Relaxed structures: Sr2HfZrO6

In Sr2HfZrO6, every Hf atom was replaced by Ti, Nb or Sn. Each began in the structure of Sr2HfZrO6, and the atoms and the lattice relaxed within its symmetry.

Sr2TiZrO6 (P4/mmm), held on the lattice of Sr2HfZrO6, relaxed in PBE (VASP):
{"group": "P4/mmm", "cell": {"a": 4.156, "c": 8.315}, "sites": [["O", "2e", 0, 0.5, 0.5], ["O", "2f", 0, 0.5, 0], ["O", "2g", 0, 0, 0.2372], ["Sr", "2h", 0.5, 0.5, 0.2334], ["Ti", "1a", 0, 0, 0], ["Zr", "1b", 0, 0, 0.5]]}
